Relaxed structures: NiMn

In NiMn, every Mn atom was replaced by Al or Fe. Each began in the structure of NiMn, and the atoms and the lattice relaxed within its symmetry.

NiAl (Pm-3m), held on the lattice of NiMn, spin-polarized, relaxed in PBEsol (VASP):
{"group": "Pm-3m", "cell": {"a": 2.869}, "sites": [["Al", "1a", 0, 0, 0], ["Ni", "1b", 0.5, 0.5, 0.5]]}
